Relaxed structures: GeSi8C3

In GeSi8C3, every Si atom was replaced by Sn or Pb. Each began in the structure of GeSi8C3, and the atoms and the lattice relaxed within its symmetry.

GeSi8C3 (P3m1), relaxed in mBEEF (VASP):
{"group": "P3m1", "cell": {"a": 3.419, "c": 17.573}, "sites": [["C", "1a", 0, 0, 0.1924], ["C", "1a", 0, 0, 0.5222], ["C", "1c", "2/3", "1/3", 0.8051], ["Ge", "1a", 0, 0, 0.6355], ["Si", "1a", 0, 0, 0.3013], ["Si", "1a", 0, 0, 0.8371], ["Si", "1a", 0, 0, 0.9702], ["Si", "1c", "2/3", "1/3", 0.0275], ["Si", "1c", "2/3", "1/3", 0.1608], ["Si", "1c", "2/3", "1/3", 0.3591], ["Si", "1c", "2/3", "1/3", 0.4916], ["Si", "1c", "2/3", "1/3", 0.6972]]}

GeSn8C3 (P3m1), unstable to distortion according to a learned potential, relaxed in PBEsol (GPAW):
{"group": "P3m1", "cell": {"a": 3.439, "c": 26.099}, "sites": [["C", "1a", 0, 0, 0.1912], ["C", "1a", 0, 0, 0.533], ["C", "1c", "2/3", "1/3", 0.802], ["Ge", "1a", 0, 0, 0.6072], ["Sn", "1a", 0, 0, 0.2752], ["Sn", "1a", 0, 0, 0.8318], ["Sn", "1a", 0, 0, 0.9464], ["Sn", "1c", "2/3", "1/3", 0.0462], ["Sn", "1c", "2/3", "1/3", 0.1611], ["Sn", "1c", "2/3", "1/3", 0.3873], ["Sn", "1c", "2/3", "1/3", 0.501], ["Sn", "1c", "2/3", "1/3", 0.7176]]}

GePb8C3 (P3m1), unstable to distortion according to a learned potential, relaxed in PBEsol (GPAW):
{"group": "P3m1", "cell": {"a": 3.602, "c": 26.98}, "sites": [["C", "1a", 0, 0, 0.1955], ["C", "1a", 0, 0, 0.5374], ["C", "1c", "2/3", "1/3", 0.7975], ["Ge", "1a", 0, 0, 0.6074], ["Pb", "1a", 0, 0, 0.2798], ["Pb", "1a", 0, 0, 0.8283], ["Pb", "1a", 0, 0, 0.9464], ["Pb", "1c", "2/3", "1/3", 0.0453], ["Pb", "1c", "2/3", "1/3", 0.1638], ["Pb", "1c", "2/3", "1/3", 0.3837], ["Pb", "1c", "2/3", "1/3", 0.5024], ["Pb", "1c", "2/3", "1/3", 0.7125]]}

GePb8C3 (P3m1), unstable to distortion according to a learned potential, relaxed in mBEEF (VASP):
{"group": "P3m1", "cell": {"a": 3.647, "c": 28.326}, "sites": [["C", "1a", 0, 0, 0.195], ["C", "1a", 0, 0, 0.5223], ["C", "1c", "2/3", "1/3", 0.8134], ["Ge", "1a", 0, 0, 0.5873], ["Pb", "1a", 0, 0, 0.2754], ["Pb", "1a", 0, 0, 0.8426], ["Pb", "1a", 0, 0, 0.9562], ["Pb", "1c", "2/3", "1/3", 0.0505], ["Pb", "1c", "2/3", "1/3", 0.1644], ["Pb", "1c", "2/3", "1/3", 0.371], ["Pb", "1c", "2/3", "1/3", 0.4887], ["Pb", "1c", "2/3", "1/3", 0.7331]]}
